Relaxed structures: Sc4As3S

One point defect at a time was put into Sc4As3S: S vacancy; S-on-As antisite (site 1 of 2); As interstitial. The perfect cell has 32 atoms. Its lattice was held, and the atoms relaxed.

A neutral S vacancy in Sc4As3S (Cmmm), 32-atom cell, relaxed in r2SCAN:
{"group": "Immm", "cell": {"a": 7.659, "b": 10.82, "c": 15.31}, "sites": [["As", "2b", 0, 0.5, 0.5], ["As", "2d", 0, 0.5, 0], ["As", "4j", 0, 0.5, 0.249], ["As", "16o", 0.2492, 0.249, 0.1246], ["S", "2c", 0, 0, 0.5], ["S", "4i", 0, 0, 0.2499], ["Sc", "4g", 0, 0.2547, 0], ["Sc", "4h", 0, 0.251, 0.5], ["Sc", "8l", 0, 0.248, 0.2495], ["Sc", "8m", 0.2449, 0.5, 0.3715], ["Sc", "8m", 0.2478, 0, 0.3757]]}

A neutral S vacancy in Sc4As3S (Cmmm), 32-atom cell, relaxed in PBEsol:
{"group": "Immm", "cell": {"a": 7.569, "b": 10.694, "c": 15.127}, "sites": [["As", "2b", 0, 0.5, 0.5], ["As", "2d", 0, 0.5, 0], ["As", "4j", 0, 0.5, 0.2488], ["As", "16o", 0.2493, 0.2491, 0.1246], ["S", "2c", 0, 0, 0.5], ["S", "4i", 0, 0, 0.2498], ["Sc", "4g", 0, 0.2542, 0], ["Sc", "4h", 0, 0.2499, 0.5], ["Sc", "8l", 0, 0.2469, 0.2494], ["Sc", "8m", 0.2455, 0, 0.3757], ["Sc", "8m", 0.2461, 0.5, 0.3712]]}

A neutral S-on-As antisite (site 1 of 2) in Sc4As3S (Cmmm), 32-atom cell, relaxed in r2SCAN:
{"group": "Immm", "cell": {"a": 7.659, "b": 10.82, "c": 15.31}, "sites": [["As", "2d", 0, 0.5, 0], ["As", "4j", 0, 0.5, 0.2505], ["As", "16o", 0.2493, 0.2507, 0.3753], ["S", "2a", 0, 0, 0], ["S", "2b", 0, 0.5, 0.5], ["S", "2c", 0, 0, 0.5], ["S", "4i", 0, 0, 0.2491], ["Sc", "4g", 0, 0.2494, 0], ["Sc", "4h", 0, 0.2503, 0.5], ["Sc", "8l", 0, 0.2496, 0.25], ["Sc", "8m", 0.2489, 0.5, 0.3752], ["Sc", "8m", 0.25, 0, 0.3749]]}

A neutral S-on-As antisite (site 1 of 2) in Sc4As3S (Cmmm), 32-atom cell, relaxed in PBEsol:
{"group": "Immm", "cell": {"a": 7.569, "b": 10.694, "c": 15.127}, "sites": [["As", "2d", 0, 0.5, 0], ["As", "4j", 0, 0.5, 0.2504], ["As", "16o", 0.2494, 0.2505, 0.3752], ["S", "2a", 0, 0, 0], ["S", "2b", 0, 0.5, 0.5], ["S", "2c", 0, 0, 0.5], ["S", "4i", 0, 0, 0.2488], ["Sc", "4g", 0, 0.2484, 0], ["Sc", "4h", 0, 0.2506, 0.5], ["Sc", "8l", 0, 0.2487, 0.25], ["Sc", "8m", 0.2479, 0, 0.3748], ["Sc", "8m", 0.2496, 0.5, 0.3758]]}

A neutral As interstitial in Sc4As3S (Cmmm), 32-atom cell, relaxed in r2SCAN:
33
Lattice="-7.6592 0 0 3.8296 -5.4102 7.6552 3.8296 5.4102 7.6552" pbc="T T T"
As -3.829 0.059 1.87
S -0.001 0.187 2.072
Sc -5.736 0.08 3.794
Sc -1.924 0.08 3.795
As -1.897 -2.613 3.91
As 1.896 -2.613 3.908
Sc -3.831 2.774 5.363
Sc 0 2.816 5.353
S 0 0.027 5.659
As -3.83 0.129 5.73
Sc 0 -2.65 5.772
Sc -3.83 -2.612 5.761
As -1.915 -2.686 7.602
As 1.914 -2.686 7.602
Sc -1.868 0.013 7.593
Sc 1.867 0.013 7.593
As -1.305 2.662 7.6
As 1.309 2.662 7.6
S -3.827 3.583 7.61
Sc -1.96 5.337 7.581
Sc 1.963 5.337 7.582
Sc 0 -2.659 9.421
Sc 3.829 -2.632 9.439
As 3.829 0.115 9.447
S 0 0.019 9.515
Sc 3.828 2.743 9.836
Sc 0 2.807 9.849
As -1.907 -2.629 11.281
As 1.907 -2.629 11.283
Sc -1.929 0.074 11.395
Sc 1.929 0.074 11.395
As 0 0.165 13.168
As 3.83 0.066 13.328

A neutral As interstitial in Sc4As3S (Cmmm), 32-atom cell, relaxed in PBEsol:
33
Lattice="-7.5694 0 0 3.7847 -5.3472 7.5633 3.7847 5.3472 7.5633" pbc="T T T"
As -3.785 0.054 1.848
S 0.001 0.173 2.031
Sc -5.681 0.068 3.75
Sc -1.888 0.067 3.749
As -1.873 -2.594 3.868
As 1.874 -2.594 3.871
Sc -3.782 2.711 5.297
Sc -0.001 2.758 5.303
S 0 0.042 5.593
Sc -3.784 -2.586 5.694
Sc 0 -2.607 5.702
As -3.784 0.108 5.66
As -1.89 -2.647 7.51
As 1.891 -2.646 7.51
Sc -1.831 0.018 7.501
Sc 1.832 0.019 7.501
As -1.351 2.654 7.515
As 1.345 2.654 7.515
S -3.79 3.571 7.498
Sc 0 -2.615 9.309
Sc 3.786 -2.611 9.324
As 3.785 0.104 9.328
S 0 0.03 9.405
Sc -0.001 2.744 9.726
Sc 3.788 2.712 9.703
As -1.888 -2.607 11.141
As 1.89 -2.607 11.138
Sc -1.909 0.063 11.254
Sc 1.909 0.064 11.253
As 0 0.156 13.012
As 3.784 0.062 13.179
Sc 1.846 -0.033 15.07
Sc 5.72 -0.032 15.069
